Relaxed structures: Zn6S5O

In Zn6S5O, every S atom was replaced by Se or Te. Each began in the structure of Zn6S5O, and the atoms and the lattice relaxed within its symmetry.

Zn6S5O (Pm), relaxed in r2SCAN (our DFT code):
{"group": "Pm", "cell": {"a": 6.426, "b": 3.723, "c": 9.34, "beta": 103.19}, "sites": [["O", "1b", 0.5854, 0.5, 0.2519], ["S", "1a", 0.0803, 0, 0.2516], ["S", "1a", 0.3176, 0, 0.9276], ["S", "1a", 0.53, 0, 0.5698], ["S", "1b", 0.027, 0.5, 0.5828], ["S", "1b", 0.7981, 0.5, 0.9201], ["Zn", "1a", 0.2294, 0, 0.6675], ["Zn", "1a", 0.4648, 0, 0.3135], ["Zn", "1a", 0.9993, 0, 0.9991], ["Zn", "1b", 0.5102, 0.5, 0.0323], ["Zn", "1b", 0.7196, 0.5, 0.668], ["Zn", "1b", 0.908, 0.5, 0.3251]]}

Zn6S5O (Pm), relaxed in SOGGA (VASP):
{"group": "Pm", "cell": {"a": 6.376, "b": 3.693, "c": 9.267, "beta": 103.16}, "sites": [["O", "1b", 0.5846, 0.5, 0.2525], ["S", "1a", 0.0811, 0, 0.2519], ["S", "1a", 0.3174, 0, 0.9267], ["S", "1a", 0.5301, 0, 0.5698], ["S", "1b", 0.027, 0.5, 0.5827], ["S", "1b", 0.7979, 0.5, 0.9204], ["Zn", "1a", 0.2297, 0, 0.6674], ["Zn", "1a", 0.4642, 0, 0.3135], ["Zn", "1a", 0.9995, 0, 0.9991], ["Zn", "1b", 0.5094, 0.5, 0.0317], ["Zn", "1b", 0.7196, 0.5, 0.6684], ["Zn", "1b", 0.9092, 0.5, 0.3253]]}

Zn6S5O (Pm), relaxed in r2SCAN50+SOC (our DFT code):
{"group": "Pm", "cell": {"a": 6.433, "b": 3.718, "c": 9.331, "beta": 103.19}, "sites": [["O", "1b", 0.586, 0.5, 0.2516], ["S", "1a", 0.0808, 0, 0.2524], ["S", "1a", 0.3182, 0, 0.9284], ["S", "1a", 0.5297, 0, 0.569], ["S", "1b", 0.0264, 0.5, 0.5826], ["S", "1b", 0.7979, 0.5, 0.9207], ["Zn", "1a", 0.2294, 0, 0.6669], ["Zn", "1a", 0.4663, 0, 0.3121], ["Zn", "1a", 0.9997, 0, 0.9997], ["Zn", "1b", 0.5107, 0.5, 0.0339], ["Zn", "1b", 0.7193, 0.5, 0.6678], ["Zn", "1b", 0.9055, 0.5, 0.3243]]}

Zn6S5O (Pm), relaxed in AM05 (SIESTA):
{"group": "Pm", "cell": {"a": 6.387, "b": 3.706, "c": 9.29, "beta": 103.12}, "sites": [["O", "1b", 0.5833, 0.5, 0.2532], ["S", "1a", 0.0794, 0, 0.2515], ["S", "1a", 0.3187, 0, 0.9269], ["S", "1a", 0.5318, 0, 0.5691], ["S", "1b", 0.0276, 0.5, 0.5826], ["S", "1b", 0.7975, 0.5, 0.9211], ["Zn", "1a", 0.2311, 0, 0.6667], ["Zn", "1a", 0.4631, 0, 0.3123], ["Zn", "1a", 0.9997, 0, 0.9983], ["Zn", "1b", 0.5094, 0.5, 0.0337], ["Zn", "1b", 0.7201, 0.5, 0.6689], ["Zn", "1b", 0.9081, 0.5, 0.3252]]}

Zn6Se5O (Pm), unstable to distortion according to a learned potential, relaxed in PBEsol (our DFT code):
{"group": "Pm", "cell": {"a": 6.676, "b": 3.875, "c": 9.69, "beta": 103.16}, "sites": [["O", "1b", 0.586, 0.5, 0.2521], ["Se", "1a", 0.0794, 0, 0.2529], ["Se", "1a", 0.321, 0, 0.9297], ["Se", "1a", 0.5322, 0, 0.5661], ["Se", "1b", 0.0274, 0.5, 0.5816], ["Se", "1b", 0.7952, 0.5, 0.9216], ["Zn", "1a", 0.2316, 0, 0.6669], ["Zn", "1a", 0.4703, 0, 0.3081], ["Zn", "1a", 0.9994, 0, 0.9988], ["Zn", "1b", 0.5119, 0.5, 0.0418], ["Zn", "1b", 0.7204, 0.5, 0.6689], ["Zn", "1b", 0.895, 0.5, 0.3209]]}

Zn6Se5O (Pm), unstable to distortion according to a learned potential, relaxed in SOGGA (VASP):
{"group": "Pm", "cell": {"a": 6.661, "b": 3.865, "c": 9.667, "beta": 103.13}, "sites": [["O", "1b", 0.5852, 0.5, 0.2526], ["Se", "1a", 0.0798, 0, 0.2532], ["Se", "1a", 0.3211, 0, 0.9293], ["Se", "1a", 0.5325, 0, 0.5657], ["Se", "1b", 0.0275, 0.5, 0.5816], ["Se", "1b", 0.795, 0.5, 0.9218], ["Zn", "1a", 0.2322, 0, 0.6666], ["Zn", "1a", 0.4703, 0, 0.3075], ["Zn", "1a", 0.9995, 0, 0.999], ["Zn", "1b", 0.5114, 0.5, 0.0417], ["Zn", "1b", 0.7202, 0.5, 0.6691], ["Zn", "1b", 0.8953, 0.5, 0.3211]]}

Zn6Se5O (Pm), unstable to distortion according to a learned potential, relaxed in HSE06 (our DFT code):
{"group": "Pm", "cell": {"a": 6.754, "b": 3.916, "c": 9.797, "beta": 103.19}, "sites": [["O", "1b", 0.5873, 0.5, 0.251], ["Se", "1a", 0.079, 0, 0.2527], ["Se", "1a", 0.3214, 0, 0.9305], ["Se", "1a", 0.5317, 0, 0.5666], ["Se", "1b", 0.027, 0.5, 0.5812], ["Se", "1b", 0.7961, 0.5, 0.9216], ["Zn", "1a", 0.2305, 0, 0.6667], ["Zn", "1a", 0.4695, 0, 0.3091], ["Zn", "1a", 0.9998, 0, 0.9991], ["Zn", "1b", 0.5127, 0.5, 0.0421], ["Zn", "1b", 0.7208, 0.5, 0.6686], ["Zn", "1b", 0.894, 0.5, 0.3202]]}

Zn6Se5O (Pm), unstable to distortion according to a learned potential, relaxed in r2SCAN50+SOC (our DFT code):
{"group": "Pm", "cell": {"a": 6.701, "b": 3.879, "c": 9.719, "beta": 103.15}, "sites": [["O", "1b", 0.5871, 0.5, 0.251], ["Se", "1a", 0.0789, 0, 0.2531], ["Se", "1a", 0.3215, 0, 0.931], ["Se", "1a", 0.5315, 0, 0.5654], ["Se", "1b", 0.0273, 0.5, 0.5816], ["Se", "1b", 0.7955, 0.5, 0.9215], ["Zn", "1a", 0.2314, 0, 0.6668], ["Zn", "1a", 0.4708, 0, 0.3077], ["Zn", "1a", 0.9996, 0, 0.9995], ["Zn", "1b", 0.513, 0.5, 0.0428], ["Zn", "1b", 0.7202, 0.5, 0.6683], ["Zn", "1b", 0.893, 0.5, 0.3207]]}

Zn6Se5O (Pm), unstable to distortion according to a learned potential, relaxed in AM05 (SIESTA):
{"group": "Pm", "cell": {"a": 6.669, "b": 3.884, "c": 9.7, "beta": 103.13}, "sites": [["O", "1b", 0.5823, 0.5, 0.2538], ["Se", "1a", 0.0767, 0, 0.253], ["Se", "1a", 0.3232, 0, 0.9289], ["Se", "1a", 0.5357, 0, 0.5642], ["Se", "1b", 0.0287, 0.5, 0.5819], ["Se", "1b", 0.7948, 0.5, 0.9231], ["Zn", "1a", 0.001, 0, 0.9981], ["Zn", "1a", 0.2348, 0, 0.6644], ["Zn", "1a", 0.4687, 0, 0.3054], ["Zn", "1b", 0.511, 0.5, 0.0448], ["Zn", "1b", 0.7206, 0.5, 0.6702], ["Zn", "1b", 0.8924, 0.5, 0.3215]]}

Zn6Te5O (Pm), unstable to distortion according to a learned potential, relaxed in PBEsol (our DFT code):
{"group": "Pm", "cell": {"a": 7.131, "b": 4.16, "c": 10.305, "beta": 103.2}, "sites": [["O", "1b", 0.5884, 0.5, 0.2516], ["Te", "1a", 0.0732, 0, 0.2532], ["Te", "1a", 0.3263, 0, 0.9347], ["Te", "1a", 0.5364, 0, 0.5615], ["Te", "1b", 0.03, 0.5, 0.581], ["Te", "1b", 0.7919, 0.5, 0.9228], ["Zn", "1a", 0.2362, 0, 0.6674], ["Zn", "1a", 0.476, 0, 0.3004], ["Zn", "1a", 0.9984, 0, 0.9969], ["Zn", "1b", 0.5167, 0.5, 0.0558], ["Zn", "1b", 0.7218, 0.5, 0.6687], ["Zn", "1b", 0.8747, 0.5, 0.3155]]}

Zn6Te5O (Pm), unstable to distortion according to a learned potential, relaxed in SOGGA (VASP):
{"group": "Pm", "cell": {"a": 7.108, "b": 4.143, "c": 10.267, "beta": 103.15}, "sites": [["O", "1b", 0.5872, 0.5, 0.2526], ["Te", "1a", 0.0738, 0, 0.2538], ["Te", "1a", 0.3259, 0, 0.9344], ["Te", "1a", 0.5366, 0, 0.5604], ["Te", "1b", 0.0302, 0.5, 0.5814], ["Te", "1b", 0.7909, 0.5, 0.9231], ["Zn", "1a", 0.2374, 0, 0.6671], ["Zn", "1a", 0.4774, 0, 0.2988], ["Zn", "1a", 0.998, 0, 0.9972], ["Zn", "1b", 0.5159, 0.5, 0.0558], ["Zn", "1b", 0.7211, 0.5, 0.6688], ["Zn", "1b", 0.8753, 0.5, 0.3161]]}

Zn6Te5O (Pm), unstable to distortion according to a learned potential, relaxed in HSE06 (our DFT code):
{"group": "Pm", "cell": {"a": 7.21, "b": 4.229, "c": 10.426, "beta": 103.27}, "sites": [["O", "1b", 0.5896, 0.5, 0.2498], ["Te", "1a", 0.07, 0, 0.2518], ["Te", "1a", 0.3279, 0, 0.936], ["Te", "1a", 0.5388, 0, 0.5633], ["Te", "1b", 0.0326, 0.5, 0.5804], ["Te", "1b", 0.794, 0.5, 0.9222], ["Zn", "1a", 0.2356, 0, 0.6675], ["Zn", "1a", 0.4673, 0, 0.3045], ["Zn", "1a", 0.9986, 0, 0.9954], ["Zn", "1b", 0.5176, 0.5, 0.0557], ["Zn", "1b", 0.7255, 0.5, 0.6682], ["Zn", "1b", 0.8723, 0.5, 0.3147]]}

Zn6Te5O (Pm), unstable to distortion according to a learned potential, relaxed in r2SCAN50+SOC (our DFT code):
{"group": "Pm", "cell": {"a": 7.153, "b": 4.192, "c": 10.354, "beta": 103.2}, "sites": [["O", "1b", 0.5893, 0.5, 0.2498], ["Te", "1a", 0.0701, 0, 0.2522], ["Te", "1a", 0.3279, 0, 0.9366], ["Te", "1a", 0.5382, 0, 0.5615], ["Te", "1b", 0.0332, 0.5, 0.5813], ["Te", "1b", 0.7935, 0.5, 0.9218], ["Zn", "1a", 0.2366, 0, 0.6678], ["Zn", "1a", 0.4693, 0, 0.3029], ["Zn", "1a", 0.9979, 0, 0.9959], ["Zn", "1b", 0.5179, 0.5, 0.0562], ["Zn", "1b", 0.7243, 0.5, 0.6678], ["Zn", "1b", 0.8718, 0.5, 0.3158]]}

Zn6Se5O (Pm), held on the lattice of Zn6S5O, relaxed in r2SCAN (our DFT code):
{"group": "Pm", "cell": {"a": 6.426, "b": 3.723, "c": 9.34, "beta": 103.19}, "sites": [["O", "1b", 0.5812, 0.5, 0.2555], ["Se", "1a", 0.0798, 0, 0.2548], ["Se", "1a", 0.3193, 0, 0.9282], ["Se", "1a", 0.5356, 0, 0.5599], ["Se", "1b", 0.0327, 0.5, 0.5843], ["Se", "1b", 0.7894, 0.5, 0.9216], ["Zn", "1a", 0.242, 0, 0.6673], ["Zn", "1a", 0.4692, 0, 0.3011], ["Zn", "1a", 0.9972, 0, 0.9988], ["Zn", "1b", 0.5082, 0.5, 0.0435], ["Zn", "1b", 0.7208, 0.5, 0.6691], ["Zn", "1b", 0.8943, 0.5, 0.3252]]}

Zn6Se5O (Pm), held on the lattice of Zn6S5O, relaxed in PBEsol (our DFT code):
{"group": "Pm", "cell": {"a": 6.391, "b": 3.702, "c": 9.29, "beta": 103.18}, "sites": [["O", "1b", 0.5812, 0.5, 0.2564], ["Se", "1a", 0.0815, 0, 0.2555], ["Se", "1a", 0.3173, 0, 0.9265], ["Se", "1a", 0.5386, 0, 0.5591], ["Se", "1b", 0.0334, 0.5, 0.5843], ["Se", "1b", 0.7866, 0.5, 0.923], ["Zn", "1a", 0.2444, 0, 0.6657], ["Zn", "1a", 0.4696, 0, 0.3002], ["Zn", "1a", 0.996, 0, 0.9988], ["Zn", "1b", 0.5041, 0.5, 0.0441], ["Zn", "1b", 0.7221, 0.5, 0.6707], ["Zn", "1b", 0.8949, 0.5, 0.325]]}

Zn6Se5O (Pm), held on the lattice of Zn6S5O, relaxed in SOGGA (VASP):
{"group": "Pm", "cell": {"a": 6.376, "b": 3.693, "c": 9.268, "beta": 103.16}, "sites": [["O", "1b", 0.5802, 0.5, 0.257], ["Se", "1a", 0.081, 0, 0.2561], ["Se", "1a", 0.3159, 0, 0.9259], ["Se", "1a", 0.5416, 0, 0.5578], ["Se", "1b", 0.0356, 0.5, 0.5851], ["Se", "1b", 0.7847, 0.5, 0.9234], ["Zn", "1a", 0.2481, 0, 0.6651], ["Zn", "1a", 0.4682, 0, 0.2985], ["Zn", "1a", 0.9947, 0, 0.999], ["Zn", "1b", 0.5018, 0.5, 0.0442], ["Zn", "1b", 0.7236, 0.5, 0.6713], ["Zn", "1b", 0.8945, 0.5, 0.326]]}

Zn6Se5O (Pm), held on the lattice of Zn6S5O, relaxed in HSE06 (our DFT code):
{"group": "Pm", "cell": {"a": 6.472, "b": 3.745, "c": 9.393, "beta": 103.22}, "sites": [["O", "1b", 0.5822, 0.5, 0.2547], ["Se", "1a", 0.0813, 0, 0.2554], ["Se", "1a", 0.3197, 0, 0.9278], ["Se", "1a", 0.5348, 0, 0.561], ["Se", "1b", 0.0306, 0.5, 0.5833], ["Se", "1b", 0.7903, 0.5, 0.9225], ["Zn", "1a", 0.2395, 0, 0.6663], ["Zn", "1a", 0.4702, 0, 0.3023], ["Zn", "1a", 0.9984, 0, 0.9992], ["Zn", "1b", 0.5081, 0.5, 0.0434], ["Zn", "1b", 0.7205, 0.5, 0.6697], ["Zn", "1b", 0.8941, 0.5, 0.3237]]}

Zn6Se5O (Pm), held on the lattice of Zn6S5O, relaxed in r2SCAN50+SOC (our DFT code):
{"group": "Pm", "cell": {"a": 6.433, "b": 3.718, "c": 9.331, "beta": 103.19}, "sites": [["O", "1b", 0.5816, 0.5, 0.2543], ["Se", "1a", 0.0805, 0, 0.2558], ["Se", "1a", 0.3195, 0, 0.9287], ["Se", "1a", 0.535, 0, 0.5602], ["Se", "1b", 0.0318, 0.5, 0.5837], ["Se", "1b", 0.79, 0.5, 0.922], ["Zn", "1a", 0.2409, 0, 0.6669], ["Zn", "1a", 0.4705, 0, 0.3012], ["Zn", "1a", 0.9979, 0, 0.9997], ["Zn", "1b", 0.5088, 0.5, 0.0436], ["Zn", "1b", 0.7209, 0.5, 0.669], ["Zn", "1b", 0.8925, 0.5, 0.3242]]}
